Relaxed structures: MgMoF6

One point defect at a time was put into MgMoF6: Mg vacancy; Mg-on-Mo antisite; Ar interstitial. The perfect cell has 32 atoms. Its lattice was held, and the atoms relaxed.

MgMoF6 (R-3), spin-polarized, relaxed in r2SCAN (our DFT code) (doubtful: it relaxed to a cell whose proportions differ from the given one's by over 8%):
{"group": "R-3", "cell": {"a": 5.154, "c": 13.905}, "sites": [["F", "18f", 0.0047, 0.3922, 0.2506], ["Mg", "3a", 0, 0, 0], ["Mo", "3b", 0, 0, 0.5]]}

MgMoF6 (R-3), spin-polarized, relaxed in BLYP (SIESTA):
{"group": "R-3", "cell": {"a": 5.658, "c": 13.88}, "sites": [["F", "18f", 0.0028, 0.4857, 0.2493], ["Mg", "3a", 0, 0, 0], ["Mo", "3b", 0, 0, 0.5]]}

A neutral Mg vacancy in MgMoF6 (R-3), 32-atom cell, spin-polarized, relaxed in PBEsol (our DFT code):
{"group": "R-3", "cell": {"a": 11.105, "c": 13.617}, "sites": [["F", "18f", 0.0029, 0.2345, 0.2439], ["F", "18f", 0.0079, 0.2704, 0.7454], ["F", "18f", 0.0654, 0.1801, 0.9102], ["F", "18f", 0.0744, 0.9084, 0.4174], ["Mg", "9e", 0, 0.5, 0], ["Mo", "3b", 0, 0, 0.5], ["Mo", "9d", 0, 0.5, 0.5]]}

A neutral Mg vacancy in MgMoF6 (R-3), 32-atom cell, spin-polarized, relaxed in r2SCAN (our DFT code) (doubtful: it relaxed to a cell whose proportions differ from the given one's by over 8%):
{"group": "R-3", "cell": {"a": 10.307, "c": 13.905}, "sites": [["F", "18f", 0.0007, 0.1945, 0.2485], ["F", "18f", 0.0054, 0.3093, 0.7487], ["F", "18f", 0.0285, 0.8635, 0.416], ["F", "18f", 0.0285, 0.1782, 0.9071], ["Mg", "9e", 0, 0.5, 0], ["Mo", "3b", 0, 0, 0.5], ["Mo", "9d", 0, 0.5, 0.5]]}

A neutral Mg-on-Mo antisite in MgMoF6 (R-3), 32-atom cell, spin-polarized, relaxed in PBEsol (our DFT code):
{"group": "R-3", "cell": {"a": 11.105, "c": 13.617}, "sites": [["F", "18f", 0.0022, 0.7673, 0.7599], ["F", "18f", 0.0152, 0.2731, 0.747], ["F", "18f", 0.061, 0.1685, 0.9152], ["F", "18f", 0.0822, 0.9074, 0.4131], ["Mg", "3a", 0, 0, 0], ["Mg", "3b", 0, 0, 0.5], ["Mg", "9e", 0, 0.5, 0], ["Mo", "9d", 0, 0.5, 0.5]]}

A neutral Mg-on-Mo antisite in MgMoF6 (R-3), 32-atom cell, spin-polarized, relaxed in r2SCAN (our DFT code) (doubtful: it relaxed to a cell whose proportions differ from the given one's by over 8%):
{"group": "R-3", "cell": {"a": 10.307, "c": 13.905}, "sites": [["F", "18f", 0.0269, 0.1634, 0.9121], ["F", "18f", 0.0285, 0.2494, 0.2151], ["F", "18f", 0.0407, 0.1721, 0.4116], ["F", "18f", 0.0424, 0.2704, 0.7234], ["Mg", "3a", 0, 0, 0], ["Mg", "3b", 0, 0, 0.5], ["Mg", "9e", 0, 0.5, 0], ["Mo", "9d", 0, 0.5, 0.5]]}

A neutral Mg-on-Mo antisite in MgMoF6 (R-3), 32-atom cell, spin-polarized, relaxed in BLYP (SIESTA):
{"group": "R-3", "cell": {"a": 11.316, "c": 13.88}, "sites": [["F", "18f", 0.0002, 0.2287, 0.2366], ["F", "18f", 0.0212, 0.28, 0.7423], ["F", "18f", 0.0521, 0.1687, 0.9143], ["F", "18f", 0.084, 0.9081, 0.4132], ["Mg", "3a", 0, 0, 0], ["Mg", "3b", 0, 0, 0.5], ["Mg", "9e", 0, 0.5, 0], ["Mo", "9d", 0, 0.5, 0.5]]}

A neutral Ar interstitial in MgMoF6 (R-3), 32-atom cell, spin-polarized, relaxed in PBEsol (our DFT code):
{"group": "R3", "cell": {"a": 11.105, "c": 13.617}, "sites": [["Ar", "3a", 0, 0, 0.25], ["F", "9b", 0.0013, 0.2493, 0.7491], ["F", "9b", 0.076, 0.408, 0.9144], ["F", "9b", 0.0771, 0.6701, 0.9165], ["F", "9b", 0.0815, 0.166, 0.9157], ["F", "9b", 0.0832, 0.1695, 0.4231], ["F", "9b", 0.085, 0.6675, 0.4178], ["F", "9b", 0.1655, 0.0844, 0.5841], ["F", "9b", 0.1743, 0.0886, 0.0793], ["Mg", "3a", 0, 0, 0.0008], ["Mg", "9b", 0.0011, 0.5006, 0.9997], ["Mo", "3a", 0, 0, 0.5026], ["Mo", "9b", 0.0035, 0.5017, 0.4991]]}
